Relaxed structures: LiMgH3

Shear strain was applied to LiMgH3 between [11-20] and [1-100]. The strain is the decrease of the right angle between them, in hundredths of a radian. Only the atoms relaxed in the strained cells.

LiMgH3 (R3c), relaxed in r2SCAN (our DFT code):
{"group": "R3c", "cell": {"a": 4.937, "c": 13.301}, "sites": [["H", "18b", 0.0098, 0.3052, 0.3915], ["Li", "6a", 0, 0, 0.0004], ["Mg", "6a", 0, 0, 0.2915]]}

LiMgH3 (R3c), relaxed in r2SCAN+D3(BJ) (our DFT code):
{"group": "R3c", "cell": {"a": 4.891, "c": 13.161}, "sites": [["H", "18b", 0.0068, 0.3038, 0.3918], ["Li", "6a", 0, 0, 0.0002], ["Mg", "6a", 0, 0, 0.291]]}

LiMgH3 (R3c), relaxed in mBEEF (VASP):
{"group": "R3c", "cell": {"a": 4.925, "c": 13.381}, "sites": [["H", "18b", 0.0359, 0.3606, 0.2748], ["Li", "6a", 0, 0, 0.0017], ["Mg", "6a", 0, 0, 0.2075]]}

LiMgH3 (R3c), relaxed in LDA (SIESTA):
{"group": "R3c", "cell": {"a": 4.874, "c": 12.923}, "sites": [["H", "18b", 0.0051, 0.3001, 0.6065], ["Li", "6a", 0, 0, 0.0006], ["Mg", "6a", 0, 0, 0.2135]]}

LiMgH3 (R3c), +0.75% shear strain between [11-20] and [1-100], relaxed in r2SCAN (our DFT code):
10
Lattice="2.4632 -1.416 4.4334 0.0107 2.8505 4.4334 -2.4739 -1.4345 4.4334" pbc="T T T"
Mg -0.002 -0.001 3.877
Li -2.47 -1.433 4.439
H 0.701 -1.304 5.209
H -1.482 0.037 5.206
H 0.781 1.265 5.208
Li 0.003 -0.001 6.655
H -0.785 -1.589 7.424
H 1.764 0.129 7.423
H -0.98 1.463 7.426
Mg -0.002 0.001 10.527

LiMgH3 (R3c), +0.75% shear strain between [11-20] and [1-100], relaxed in PBEsol (our DFT code):
10
Lattice="2.4572 -1.4125 4.3954 0.0107 2.8435 4.3954 -2.4679 -1.431 4.3954" pbc="T T T"
Mg -0.002 -0.002 3.815
H 0.722 -1.279 5.177
H -1.471 0.006 5.175
H 0.748 1.269 5.177
Li 0.003 -0.001 6.587
H -0.753 -1.576 7.373
H 1.738 0.152 7.373
H -0.986 1.429 7.375
Li -2.454 1.414 8.785
Mg -0.002 0.002 10.408

LiMgH3 (R3c), +0.75% shear strain between [11-20] and [1-100], relaxed in mBEEF (VASP):
10
Lattice="2.4563 -1.412 4.4651 0.0107 2.8424 4.4651 -2.4669 -1.4304 4.4651" pbc="T T T"
Mg -0.002 -0.002 3.919
H -1.484 0.031 5.249
H 0.778 1.27 5.249
H 0.707 -1.305 5.25
Li 0.001 0.003 6.674
H -0.782 -1.577 7.482
H 1.752 0.123 7.48
H -0.97 1.453 7.484
Mg -0.002 0.001 10.617
Li 0.002 0.002 13.372

LiMgH3 (R3c), +0.75% shear strain between [11-20] and [1-100], relaxed in LDA (SIESTA):
10
Lattice="2.4319 -1.3979 4.3078 0.0106 2.8142 4.3078 -2.4424 -1.4162 4.3078" pbc="T T T"
Mg -0.002 -0.002 3.702
H 0.74 -1.245 5.087
H -1.45 -0.027 5.085
H 0.709 1.268 5.087
Li 0.003 -0.001 6.454
H -0.714 -1.548 7.239
H 1.695 0.171 7.239
H -0.981 1.382 7.242
Mg -0.002 0.002 10.164
Li 0.003 0.001 12.915

LiMgH3 (R3c), +1.5% shear strain between [11-20] and [1-100], relaxed in r2SCAN (our DFT code):
10
Lattice="2.4579 -1.4067 4.4334 0.0214 2.8505 4.4334 -2.4793 -1.4437 4.4334" pbc="T T T"
Mg -0.004 -0.003 3.877
Li -2.473 -1.441 4.438
H 0.696 -1.303 5.21
H -1.482 0.032 5.204
H 0.784 1.267 5.208
Li 0.007 -0.003 6.655
H -0.793 -1.591 7.424
H 1.765 0.137 7.422
H -0.975 1.459 7.428
Mg -0.004 0.002 10.527

LiMgH3 (R3c), +1.5% shear strain between [11-20] and [1-100], relaxed in PBEsol (our DFT code):
10
Lattice="2.4519 -1.4033 4.3954 0.0213 2.8435 4.3954 -2.4732 -1.4402 4.3954" pbc="T T T"
Mg -0.004 -0.003 3.815
Li -2.467 -1.438 4.389
H 0.718 -1.279 5.178
H -1.47 0 5.173
H 0.751 1.27 5.178
Li 0.006 -0.002 6.587
H -0.76 -1.577 7.373
H 1.739 0.161 7.372
H -0.981 1.425 7.377
Mg -0.004 0.003 10.408

LiMgH3 (R3c), +1.5% shear strain between [11-20] and [1-100], relaxed in mBEEF (VASP):
10
Lattice="2.4509 -1.4027 4.4651 0.0213 2.8424 4.4651 -2.4722 -1.4397 4.4651" pbc="T T T"
Mg -0.004 -0.003 3.92
H -1.484 0.027 5.247
H 0.784 1.274 5.248
H 0.704 -1.303 5.252
Li 0.002 0 6.674
H -0.788 -1.578 7.482
H 1.753 0.132 7.479
H -0.961 1.449 7.483
Mg -0.003 0.003 10.618
Li -0.001 0 13.375

LiMgH3 (R3c), +1.5% shear strain between [11-20] and [1-100], relaxed in LDA (SIESTA):
10
Lattice="2.4266 -1.3888 4.3078 0.0211 2.8142 4.3078 -2.4477 -1.4254 4.3078" pbc="T T T"
Mg -0.004 -0.004 3.702
H 0.736 -1.245 5.088
H -1.45 -0.033 5.083
H 0.713 1.268 5.088
Li 0.006 -0.002 6.454
H -0.722 -1.549 7.238
H 1.696 0.18 7.239
H -0.976 1.378 7.243
Li -2.421 1.391 8.608
Mg -0.004 0.004 10.164

LiMgH3 (R3c), +2.25% shear strain between [11-20] and [1-100], relaxed in r2SCAN (our DFT code):
10
Lattice="2.4525 -1.3975 4.4334 0.0321 2.8505 4.4334 -2.4846 -1.453 4.4334" pbc="T T T"
Mg -0.006 -0.004 3.877
Li -2.475 -1.449 4.438
H 0.692 -1.303 5.212
H -1.482 0.027 5.203
H 0.787 1.269 5.209
Li 0.01 -0.004 6.655
H -0.801 -1.593 7.423
H 1.766 0.145 7.42
H -0.969 1.454 7.429
Mg -0.007 0.004 10.527

LiMgH3 (R3c), +2.25% shear strain between [11-20] and [1-100], relaxed in PBEsol (our DFT code):
10
Lattice="2.4465 -1.394 4.3954 0.032 2.8435 4.3954 -2.4785 -1.4494 4.3954" pbc="T T T"
Mg -0.007 -0.005 3.815
Li -2.469 -1.446 4.389
H 0.714 -1.279 5.179
H -1.47 -0.005 5.171
H 0.754 1.271 5.178
Li 0.01 -0.003 6.587
H -0.768 -1.578 7.372
H 1.74 0.17 7.371
H -0.975 1.421 7.379
Mg -0.007 0.005 10.408

LiMgH3 (R3c), +2.25% shear strain between [11-20] and [1-100], relaxed in r2SCAN+D3(BJ) (our DFT code):
10
Lattice="2.4294 -1.3843 4.3872 0.0318 2.8236 4.3872 -2.4612 -1.4393 4.3872" pbc="T T T"
Mg -0.006 -0.004 3.83
Li -2.452 -1.435 4.389
H 0.697 -1.285 5.16
H -1.469 0.014 5.151
H 0.768 1.262 5.158
Li 0.01 -0.004 6.583
H -0.783 -1.57 7.349
H 1.739 0.151 7.346
H -0.96 1.428 7.355
Mg -0.007 0.004 10.411

LiMgH3 (R3c), +2.25% shear strain between [11-20] and [1-100], relaxed in LDA (SIESTA):
10
Lattice="2.4213 -1.3797 4.3078 0.0317 2.8142 4.3078 -2.453 -1.4345 4.3078" pbc="T T T"
Mg -0.006 -0.006 3.702
Li -2.445 -1.431 4.3
H 0.733 -1.245 5.088
H -1.45 -0.038 5.081
H 0.716 1.269 5.089
Li 0.008 -0.003 6.454
H -0.729 -1.55 7.237
H 1.697 0.189 7.238
H -0.97 1.374 7.245
Mg -0.006 0.006 10.164
